Relaxed structures: SiO2

In SiO2, one Si atom in 12 was replaced by Be, Cr or Pb. All runs used one cell of 36 atoms, in which the atoms and the lattice relaxed.

Be substituting for Si in SiO2 (P6322), 1 in 12, spin-polarized, relaxed in HSE06 (doubtful: the cell's symmetry or starting geometry may have kept it from a lower structure):
{"group": "P3", "cell": {"a": 8.757, "c": 8.564}, "sites": [["Be", "1a", 0, 0, 0.0674], ["O", "1a", 0, 0, 0.245], ["O", "1b", "1/3", "2/3", 0.2512], ["O", "1c", "2/3", "1/3", 0.2521], ["O", "3d", 0.0014, 0.3308, 0.7499], ["O", "3d", 0.0544, 0.1931, 0.4984], ["O", "3d", 0.1399, 0.5267, 0.5015], ["O", "3d", 0.1908, 0.0579, 0.9951], ["O", "3d", 0.1927, 0.4732, 0.0011], ["O", "3d", 0.4731, 0.1935, 0.502], ["O", "3d", 0.5227, 0.1411, 0.0025], ["Si", "1a", 0, 0, 0.4302], ["Si", "1b", "1/3", "2/3", 0.0645], ["Si", "1b", "1/3", "2/3", 0.4384], ["Si", "1c", "2/3", "1/3", 0.0656], ["Si", "1c", "2/3", "1/3", 0.4393], ["Si", "3d", 0.0006, 0.3316, 0.562], ["Si", "3d", 0.0008, 0.3323, 0.9363]]}

Be substituting for Si in SiO2 (P6322), 1 in 12, spin-polarized, relaxed in PBEsol (doubtful: the cell's symmetry or starting geometry may have kept it from a lower structure):
{"group": "P3", "cell": {"a": 8.766, "c": 8.561}, "sites": [["Be", "1c", "2/3", "1/3", 0.9413], ["O", "1a", 0, 0, 0.7481], ["O", "1b", "1/3", "2/3", 0.7497], ["O", "1c", "2/3", "1/3", 0.757], ["O", "3d", 0.0574, 0.862, 0.4971], ["O", "3d", 0.138, 0.6091, 0.4986], ["O", "3d", 0.1946, 0.7233, 0.0004], ["O", "3d", 0.195, 0.139, 0.999], ["O", "3d", 0.3388, 0.3322, 0.2493], ["O", "3d", 0.4714, 0.2758, 0.5041], ["O", "3d", 0.5336, 0.3947, 0.9998], ["Si", "1a", 0, 0, 0.5606], ["Si", "1a", 0, 0, 0.9362], ["Si", "1b", "1/3", "2/3", 0.5621], ["Si", "1b", "1/3", "2/3", 0.9377], ["Si", "1c", "2/3", "1/3", 0.5686], ["Si", "3d", 0.3348, 0.3334, 0.4373], ["Si", "3d", 0.3372, 0.3339, 0.0606]]}

Be substituting for Si in SiO2 (P6322), 1 in 12, spin-polarized, relaxed in r2SCAN (doubtful: the cell's symmetry or starting geometry may have kept it from a lower structure):
{"group": "P3", "cell": {"a": 8.709, "c": 8.541}, "sites": [["Be", "1a", 0, 0, 0.9395], ["O", "1a", 0, 0, 0.757], ["O", "1b", "1/3", "2/3", 0.7479], ["O", "1c", "2/3", "1/3", 0.749], ["O", "3d", 0.0014, 0.673, 0.2495], ["O", "3d", 0.059, 0.8631, 0.5039], ["O", "3d", 0.1373, 0.608, 0.4971], ["O", "3d", 0.1951, 0.1316, 0.002], ["O", "3d", 0.1951, 0.7243, 0.9985], ["O", "3d", 0.4707, 0.2744, 0.4982], ["O", "3d", 0.5278, 0.3903, 0.9994], ["Si", "1a", 0, 0, 0.5693], ["Si", "1b", "1/3", "2/3", 0.5606], ["Si", "1b", "1/3", "2/3", 0.9355], ["Si", "1c", "2/3", "1/3", 0.5616], ["Si", "1c", "2/3", "1/3", 0.9365], ["Si", "3d", 0.0001, 0.6685, 0.4374], ["Si", "3d", 0.3308, 0.3307, 0.0616]]}

Be substituting for Si in SiO2 (P6322), 1 in 12, spin-polarized, relaxed in r2SCAN+rVV10 (doubtful: the cell's symmetry or starting geometry may have kept it from a lower structure):
{"group": "P3", "cell": {"a": 8.616, "c": 8.542}, "sites": [["Be", "1a", 0, 0, 0.9393], ["O", "1a", 0, 0, 0.7574], ["O", "1b", "1/3", "2/3", 0.7478], ["O", "1c", "2/3", "1/3", 0.7488], ["O", "3d", 0.0021, 0.6738, 0.2495], ["O", "3d", 0.066, 0.8666, 0.5043], ["O", "3d", 0.1338, 0.601, 0.497], ["O", "3d", 0.1979, 0.1271, 0.0028], ["O", "3d", 0.1988, 0.7318, 0.9982], ["O", "3d", 0.4672, 0.2674, 0.4979], ["O", "3d", 0.5301, 0.3959, 0.9992], ["Si", "1a", 0, 0, 0.57], ["Si", "1b", "1/3", "2/3", 0.5607], ["Si", "1b", "1/3", "2/3", 0.9352], ["Si", "1c", "2/3", "1/3", 0.5615], ["Si", "1c", "2/3", "1/3", 0.9361], ["Si", "3d", 0.0003, 0.6687, 0.4372], ["Si", "3d", 0.0003, 0.6702, 0.0618]]}

Cr substituting for Si in SiO2 (P6322), 1 in 12, spin-polarized, relaxed in HSE06:
{"group": "P3", "cell": {"a": 8.824, "c": 8.626}, "sites": [["Cr", "1a", 0, 0, 0.9366], ["O", "1a", 0, 0, 0.7354], ["O", "1b", "1/3", "2/3", 0.7531], ["O", "1c", "2/3", "1/3", 0.7504], ["O", "3d", 0.0477, 0.8572, 0.4857], ["O", "3d", 0.1424, 0.6187, 0.5061], ["O", "3d", 0.1907, 0.7151, 0.0007], ["O", "3d", 0.2075, 0.1447, 0.0098], ["O", "3d", 0.352, 0.351, 0.2511], ["O", "3d", 0.4756, 0.2847, 0.5028], ["O", "3d", 0.5351, 0.3963, 0.9985], ["Si", "1a", 0, 0, 0.5484], ["Si", "1b", "1/3", "2/3", 0.5675], ["Si", "1b", "1/3", "2/3", 0.9386], ["Si", "1c", "2/3", "1/3", 0.5647], ["Si", "1c", "2/3", "1/3", 0.936], ["Si", "3d", 0.3377, 0.3373, 0.4363], ["Si", "3d", 0.3443, 0.3422, 0.0655]]}

Cr substituting for Si in SiO2 (P6322), 1 in 12, spin-polarized, relaxed in PBEsol:
{"group": "P3", "cell": {"a": 8.788, "c": 8.669}, "sites": [["Cr", "1b", "1/3", "2/3", 0.0641], ["O", "1a", 0, 0, 0.2501], ["O", "1b", "1/3", "2/3", 0.2649], ["O", "1c", "2/3", "1/3", 0.2466], ["O", "3d", 0.0561, 0.1948, 0.4975], ["O", "3d", 0.1391, 0.5275, 0.5147], ["O", "3d", 0.1928, 0.4569, 0.9889], ["O", "3d", 0.1974, 0.068, 0.0022], ["O", "3d", 0.3324, 0.0188, 0.7489], ["O", "3d", 0.472, 0.1941, 0.4934], ["O", "3d", 0.5272, 0.1386, 0.9992], ["Si", "1a", 0, 0, 0.0646], ["Si", "1a", 0, 0, 0.4355], ["Si", "1b", "1/3", "2/3", 0.452], ["Si", "1c", "2/3", "1/3", 0.0612], ["Si", "1c", "2/3", "1/3", 0.432], ["Si", "3d", 0.3313, 0.0083, 0.9343], ["Si", "3d", 0.3329, 0.0041, 0.5639]]}

Cr substituting for Si in SiO2 (P6322), 1 in 12, spin-polarized, relaxed in r2SCAN:
{"group": "P3", "cell": {"a": 8.743, "c": 8.642}, "sites": [["Cr", "1b", "1/3", "2/3", 0.0636], ["O", "1a", 0, 0, 0.2501], ["O", "1b", "1/3", "2/3", 0.2657], ["O", "1c", "2/3", "1/3", 0.2464], ["O", "3d", 0.0565, 0.195, 0.4976], ["O", "3d", 0.139, 0.5277, 0.5155], ["O", "3d", 0.1926, 0.4551, 0.9885], ["O", "3d", 0.1977, 0.0694, 0.0023], ["O", "3d", 0.3324, 0.0197, 0.7488], ["O", "3d", 0.4718, 0.1942, 0.4931], ["O", "3d", 0.5272, 0.1385, 0.9991], ["Si", "1a", 0, 0, 0.0649], ["Si", "1a", 0, 0, 0.4354], ["Si", "1b", "1/3", "2/3", 0.4525], ["Si", "1c", "2/3", "1/3", 0.0612], ["Si", "1c", "2/3", "1/3", 0.4316], ["Si", "3d", 0.3311, 0.009, 0.934], ["Si", "3d", 0.3329, 0.0043, 0.564]]}

Cr substituting for Si in SiO2 (P6322), 1 in 12, spin-polarized, relaxed in r2SCAN+rVV10:
{"group": "P3", "cell": {"a": 8.652, "c": 8.643}, "sites": [["Cr", "1b", "1/3", "2/3", 0.9361], ["O", "1a", 0, 0, 0.7541], ["O", "1b", "1/3", "2/3", 0.7341], ["O", "1c", "2/3", "1/3", 0.7493], ["O", "3d", 0.0621, 0.1984, 0.0011], ["O", "3d", 0.1192, 0.5295, 0.0126], ["O", "3d", 0.1979, 0.4688, 0.4841], ["O", "3d", 0.1985, 0.0629, 0.5076], ["O", "3d", 0.3343, 0.022, 0.2512], ["O", "3d", 0.4661, 0.2075, 0.9969], ["O", "3d", 0.5317, 0.1347, 0.502], ["Si", "1a", 0, 0, 0.5691], ["Si", "1a", 0, 0, 0.939], ["Si", "1b", "1/3", "2/3", 0.5473], ["Si", "1c", "2/3", "1/3", 0.5642], ["Si", "1c", "2/3", "1/3", 0.9343], ["Si", "3d", 0.3338, 0.005, 0.4357], ["Si", "3d", 0.3356, 0.0111, 0.0663]]}

Pb substituting for Si in SiO2 (P6322), 1 in 12, relaxed in HSE06:
{"group": "P3", "cell": {"a": 8.881, "c": 8.693}, "sites": [["O", "1a", 0, 0, 0.7109], ["O", "1b", "1/3", "2/3", 0.7581], ["O", "1c", "2/3", "1/3", 0.7515], ["O", "3d", 0.0385, 0.8525, 0.4614], ["O", "3d", 0.1464, 0.6295, 0.5148], ["O", "3d", 0.1869, 0.7092, 0.0023], ["O", "3d", 0.2387, 0.1563, 0.0241], ["O", "3d", 0.3804, 0.3792, 0.2534], ["O", "3d", 0.4775, 0.2893, 0.5064], ["O", "3d", 0.5533, 0.4168, 0.998], ["Pb", "1a", 0, 0, 0.9411], ["Si", "1a", 0, 0, 0.5267], ["Si", "1b", "1/3", "2/3", 0.5739], ["Si", "1b", "1/3", "2/3", 0.9417], ["Si", "1c", "2/3", "1/3", 0.5671], ["Si", "1c", "2/3", "1/3", 0.9356], ["Si", "3d", 0.3432, 0.342, 0.4342], ["Si", "3d", 0.3641, 0.3574, 0.0699]]}

Pb substituting for Si in SiO2 (P6322), 1 in 12, relaxed in PBEsol:
{"group": "P3", "cell": {"a": 8.856, "c": 8.733}, "sites": [["O", "1a", 0, 0, 0.7582], ["O", "1b", "1/3", "2/3", 0.751], ["O", "1c", "2/3", "1/3", 0.7103], ["O", "3d", 0.0438, 0.8533, 0.5158], ["O", "3d", 0.0496, 0.7148, 0.2536], ["O", "3d", 0.141, 0.616, 0.5061], ["O", "3d", 0.192, 0.1447, 0.0023], ["O", "3d", 0.2225, 0.7548, 0.9974], ["O", "3d", 0.4775, 0.2886, 0.4599], ["O", "3d", 0.514, 0.4245, 0.0255], ["Pb", "1c", "2/3", "1/3", 0.9419], ["Si", "1a", 0, 0, 0.5743], ["Si", "1a", 0, 0, 0.9418], ["Si", "1b", "1/3", "2/3", 0.5668], ["Si", "1b", "1/3", "2/3", 0.9351], ["Si", "1c", "2/3", "1/3", 0.5261], ["Si", "3d", 0.0103, 0.6755, 0.434], ["Si", "3d", 0.0312, 0.6908, 0.0702]]}
